Computed properties of TiTaRuPt (Pmmm)

TiTaRuPt was modelled from TiTaRuAl (Pmmm; itself made from TiRu by substitution) by replacing Al by Pt.

How was it computed?
Structure relaxed by PBEsol in the program VASP. Relaxed separately: the machine-learned potential PET-OMat-S.

Computing times, on virtual CPUs of a shared server
Method | k-points | One run
PBEsol (VASP) | 8×9×11 | 80 s on 1 CPU
r2SCAN (VASP) | 8×9×11 | 7.8 min on 1 CPU
PET-OMat-S | n/a | under 1 s on 1 CPU
One run is the wall time to compute the 4-atom cell from scratch, at fixed geometry with those k-points, plus any analysis of its bands, orbitals and charges, which differs between methods.

The cell's proportions changed by 43% as it relaxed. A machine-learned potential finds that this structure, once disturbed, distorts and gains at least 15 meV per atom. The plasma energy is the unscreened one, from the bands' slopes on the Fermi surface, which was sampled on a fine grid of its own, and not on the k-mesh. It is not the plasmon's energy, which is shifted by transitions between bands. Among metals that have been measured, Drude fits to optical data mostly come within 10% of such values for simple and noble metals. They are up to about 40% lower for transition metals and their compounds, and lower still for strongly correlated ones. The mean over directions is a root mean square. Spin-orbit coupling can matter with Pt and Ta: in tests on metals with 5d elements, it lowered the plasma energy by 5% typically and 17% at most. The product ρλ of resistivity and mean free path follows from the Fermi surface alone, which was sampled on a fine grid of its own, and not on the k-mesh. It assumes one mean free path λ for all electrons, and gives neither ρ nor λ by itself. The smaller it is, the less resistivity a thin film's or wire's surfaces add. As a guide to real films it is rough: among metals that have been measured, fits to resistivity against thickness match it for some, and are larger for most, at times tenfold. The mean over directions is a harmonic one. Spin-orbit coupling can matter with Pt and Ta: in tests on W and Pt, it raised ρλ by 10 to 25%.

Where are the atoms?
The crystal is orthorhombic (Pmmm). Its primitive cell in JSON:
{"lattice_angstrom": [[3.6807, 0.0, 0.0], [0.0, 4.1359, 0.0], [0.0, 0.0, 4.0003]], "species": ["Pt", "Ti", "Ru", "Ta"], "fractional": [[0.5, 0.5, 0.0], [0.0, 0.5, 0.5], [0.5, 0.0, 0.5], [0.0, 0.0, 0.0]]}

What does the calculation predict?
Formation energy (eV/atom): PBEsol gives −0.576, PET-OMat-S gives −0.579
Volume per atom (Å³): PBEsol gives 15.22, PET-OMat-S gives 15.75
Drude plasma energy (mean over directions), in eV: PBEsol gives 6.25
Resistivity times mean free path, ρλ (mean over directions), in 10⁻¹⁶ Ω m²: PBEsol gives 6.43

It has no band gap in PBEsol.

What is known of its stability?
At 0 K, PET-OMat-S finds it unstable, with imaginary vibration in a supercell of 32 atoms (down to 64i cm⁻¹).